Relaxed structures: VHf3NbC5

Films of VHf3NbC5 with (010) faces were cut to different thicknesses. Each has the bulk's composition, and bare surfaces. Indices refer to the conventional cell of the ordered crystal (Imm2). The in-plane lattice was held at the bulk's, and all atoms relaxed.

VHf3NbC5 (Imm2), relaxed in PBEsol:
{"group": "Imm2", "cell": {"a": 3.177, "b": 4.493, "c": 15.832}, "sites": [["C", "2b", 0, 0.5, 0.1978], ["C", "2b", 0, 0.5, 0.4002], ["C", "2b", 0, 0.5, 0.5995], ["C", "2b", 0, 0.5, 0.8062], ["C", "2b", 0, 0.5, 0.9957], ["Hf", "2a", 0, 0, 0.2023], ["Hf", "2a", 0, 0, 0.8016], ["Hf", "2a", 0, 0, 0.9982], ["Nb", "2a", 0, 0, 0.5966], ["V", "2a", 0, 0, 0.4018]]}

The (010) surface of VHf3NbC5 (Imm2), 4.5 Å film, relaxed in r2SCAN:
20
Lattice="15.9431 0 0 0 3.2005 0 0 0 15.2466" pbc="T T F"
C 9.597 0 6.265
Hf 7.949 1.6 6.254
C 6.301 0 6.35
Hf 11.282 1.6 6.373
C 12.891 0 6.51
Hf 4.599 1.6 6.524
C 3.008 0 6.695
C 0.097 0 6.798
Nb 14.485 1.6 6.806
V 1.536 1.6 7.005
V 9.507 0 8.241
Nb 6.513 0 8.44
C 8.068 1.6 8.448
C 10.98 1.6 8.552
Hf 12.571 0 8.723
C 4.92 1.6 8.736
Hf 3.31 0 8.873
C 14.272 1.6 8.896
Hf 15.921 0 8.993
C 1.625 1.6 8.981

The (010) surface of VHf3NbC5 (Imm2), 4.5 Å film, relaxed in PBEsol:
20
Lattice="15.8316 0 0 0 3.177 0 0 0 15.2466" pbc="T T F"
C 6.254 0 6.343
C 9.531 0 6.265
Hf 7.89 1.588 6.257
Hf 11.204 1.588 6.378
C 12.81 0 6.505
Hf 4.569 1.588 6.532
C 2.974 0 6.691
C 0.1 0 6.796
Nb 14.383 1.588 6.811
V 1.528 1.588 7.009
V 9.444 0 8.238
Nb 6.467 0 8.436
C 8.016 1.588 8.45
C 10.89 1.588 8.556
Hf 12.485 0 8.715
C 4.894 1.588 8.741
Hf 3.288 0 8.869
C 14.169 1.588 8.904
Hf 15.806 0 8.99
C 1.615 1.588 8.981

The (010) surface of VHf3NbC5 (Imm2), 6.7 Å film, relaxed in r2SCAN:
30
Lattice="15.9431 0 0 0 3.2005 0 0 0 17.4933" pbc="T T F"
C 12.846 0 6.445
C 0.086 0 6.484
C 3.033 0 6.475
C 6.338 0 6.466
C 9.577 0 6.505
Hf 4.698 1.6 6.524
Hf 7.975 1.6 6.568
Hf 11.181 1.6 6.553
Nb 14.435 1.6 6.629
V 1.569 1.6 6.749
Hf 0.036 0 8.747
Hf 3.19 0 8.747
Nb 6.416 0 8.747
V 9.527 0 8.747
Hf 12.712 0 8.747
C 1.596 1.6 8.747
C 4.802 1.6 8.747
C 8.021 1.6 8.747
C 11.09 1.6 8.747
C 14.368 1.6 8.747
V 1.569 1.6 10.744
Hf 7.975 1.6 10.925
Hf 11.181 1.6 10.94
Nb 14.435 1.6 10.864
C 0.086 0 11.01
C 3.033 0 11.019
C 6.338 0 11.027
C 9.577 0 10.988
C 12.846 0 11.049
Hf 4.698 1.6 10.969

The (010) surface of VHf3NbC5 (Imm2), 6.7 Å film, relaxed in PBEsol:
30
Lattice="15.8316 0 0 0 3.177 0 0 0 17.4933" pbc="T T F"
C 0.092 0 6.494
C 3.003 0 6.484
C 6.293 0 6.474
C 9.51 0 6.52
C 12.76 0 6.452
Hf 4.661 1.588 6.539
Hf 7.917 1.588 6.582
Hf 11.109 1.588 6.566
Nb 14.336 1.588 6.642
V 1.555 1.588 6.759
Hf 0.03 0 8.747
Hf 3.173 0 8.747
Nb 6.374 0 8.747
V 9.461 0 8.747
Hf 12.621 0 8.747
C 1.584 1.588 8.747
C 4.772 1.588 8.747
C 7.97 1.588 8.747
C 11.005 1.588 8.747
C 14.266 1.588 8.747
V 1.555 1.588 10.734
Hf 7.917 1.588 10.911
Hf 11.109 1.588 10.927
Nb 14.336 1.588 10.852
C 0.092 0 10.999
C 3.003 0 11.009
C 6.293 0 11.019
C 9.51 0 10.973
C 12.76 0 11.042
Hf 4.661 1.588 10.954

The (010) surface of VHf3NbC5 (Imm2), 9.0 Å film, relaxed in r2SCAN:
40
Lattice="15.9431 0 0 0 3.2005 0 0 0 19.7399" pbc="T T F"
C 6.325 0 6.45
C 9.589 0 6.404
C 12.874 0 6.435
C 3.015 0 6.522
Hf 4.662 1.6 6.508
Hf 7.985 1.6 6.486
Hf 11.197 1.6 6.484
C 0.095 0 6.561
Nb 14.461 1.6 6.654
V 1.556 1.6 6.833
C 8.026 1.6 8.638
Nb 6.418 0 8.691
V 9.531 0 8.739
Hf 12.71 0 8.747
C 4.797 1.6 8.698
C 11.095 1.6 8.659
C 14.361 1.6 8.737
Hf 3.179 0 8.818
C 1.588 1.6 8.814
Hf 0.024 0 8.873
C 9.56 0 10.926
Hf 7.996 1.6 10.867
Hf 11.151 1.6 10.922
C 6.389 0 11.003
C 12.768 0 11.042
V 1.559 1.6 11.001
Hf 4.738 1.6 10.993
Nb 14.39 1.6 11.049
C 0.054 0 11.102
C 3.123 0 11.081
V 9.527 0 12.906
Nb 6.489 0 13.086
Hf 12.634 0 13.232
C 8.067 1.6 13.179
C 10.987 1.6 13.218
Hf 0.013 0 13.254
Hf 3.226 0 13.256
C 1.617 1.6 13.336
C 4.903 1.6 13.305
C 14.296 1.6 13.29

The (010) surface of VHf3NbC5 (Imm2), 9.0 Å film, relaxed in PBEsol:
40
Lattice="15.8316 0 0 0 3.177 0 0 0 19.7399" pbc="T T F"
C 9.522 0 6.434
C 12.788 0 6.447
C 2.983 0 6.537
C 6.279 0 6.451
Hf 4.627 1.588 6.528
Hf 7.92 1.588 6.503
Hf 11.128 1.588 6.502
C 0.1 0 6.582
Nb 14.363 1.588 6.679
V 1.544 1.588 6.854
C 7.974 1.588 8.642
Nb 6.372 0 8.705
V 9.467 0 8.731
C 4.767 1.588 8.706
C 11.006 1.588 8.665
Hf 3.16 0 8.826
Hf 12.621 0 8.755
C 1.578 1.588 8.833
C 14.261 1.588 8.758
Hf 0.023 0 8.882
C 9.494 0 10.907
Hf 7.939 1.588 10.858
Hf 11.076 1.588 10.914
C 6.345 0 10.982
C 12.683 0 11.034
V 1.552 1.588 11.009
Hf 4.705 1.588 10.985
Nb 14.288 1.588 11.035
C 0.058 0 11.098
C 3.09 0 11.075
V 9.46 0 12.886
Nb 6.447 0 13.061
Hf 0.004 0 13.237
Hf 3.212 0 13.238
Hf 12.543 0 13.212
C 8.016 1.588 13.158
C 10.899 1.588 13.203
C 1.606 1.588 13.306
C 4.872 1.588 13.293
C 14.194 1.588 13.289
